Relaxed structures: VCoSi

In VCoSi, every V atom was replaced by Ti, Ni or W. Each began in the structure of VCoSi, and the atoms and the lattice relaxed within its symmetry.

VCoSi (Pnma), relaxed in PBEsol (GPAW):
{"group": "Pnma", "cell": {"a": 5.906, "b": 3.533, "c": 6.77}, "sites": [["Co", "4c", 0.1427, 0.25, 0.5606], ["Si", "4c", 0.2337, 0.75, 0.3761], ["V", "4c", 0.0251, 0.25, 0.1786]]}

TiCoSi (Pnma), relaxed in PBEsol (GPAW):
{"group": "Pnma", "cell": {"a": 6.059, "b": 3.68, "c": 6.83}, "sites": [["Co", "4c", 0.1457, 0.25, 0.5652], ["Si", "4c", 0.2273, 0.75, 0.3858], ["Ti", "4c", 0.0155, 0.25, 0.1912]]}

NiCoSi (Pnma), relaxed in PBEsol (GPAW):
{"group": "Pnma", "cell": {"a": 4.866, "b": 3.696, "c": 7.01}, "sites": [["Co", "4c", 0.174, 0.25, 0.5651], ["Ni", "4c", 0.0398, 0.25, 0.2143], ["Si", "4c", 0.2086, 0.25, 0.8925]]}

WCoSi (Pnma), relaxed in PBEsol (GPAW):
{"group": "Pnma", "cell": {"a": 6.004, "b": 3.602, "c": 6.85}, "sites": [["Co", "4c", 0.1478, 0.25, 0.5615], ["Si", "4c", 0.2223, 0.75, 0.3756], ["W", "4c", 0.0249, 0.25, 0.1691]]}

TiCoSi (Pnma), held on the lattice of VCoSi, relaxed in PBEsol (GPAW):
{"group": "Pnma", "cell": {"a": 5.907, "b": 3.533, "c": 6.77}, "sites": [["Co", "4c", 0.1474, 0.25, 0.566], ["Si", "4c", 0.2285, 0.75, 0.3834], ["Ti", "4c", 0.0199, 0.25, 0.1874]]}
